Relaxed structures: BaSnF4

In BaSnF4, one Sn atom in 4 was replaced by Ga or Bi. All runs used one cell of 24 atoms, in which the atoms and the lattice relaxed.

Ga substituting for Sn in BaSnF4 (P4/nmm), 1 in 4, spin-polarized, relaxed in PBE+D3(BJ) (Quantum ESPRESSO):
{"group": "I4mm", "cell": {"a": 6.141, "c": 21.893}, "sites": [["Ba", "2a", 0, 0, 0.0697], ["Ba", "2a", 0, 0, 0.5681], ["Ba", "4b", 0, 0.5, 0.4311], ["F", "2a", 0, 0, 0.4105], ["F", "2a", 0, 0, 0.902], ["F", "4b", 0, 0.5, 0.0951], ["F", "8c", 0.2394, 0.2394, 0.335], ["F", "8c", 0.2481, 0.2481, 0.9992], ["F", "8c", 0.2492, 0.2492, 0.6616], ["Ga", "2a", 0, 0, 0.3234], ["Sn", "2a", 0, 0, 0.8067], ["Sn", "4b", 0, 0.5, 0.1923]]}
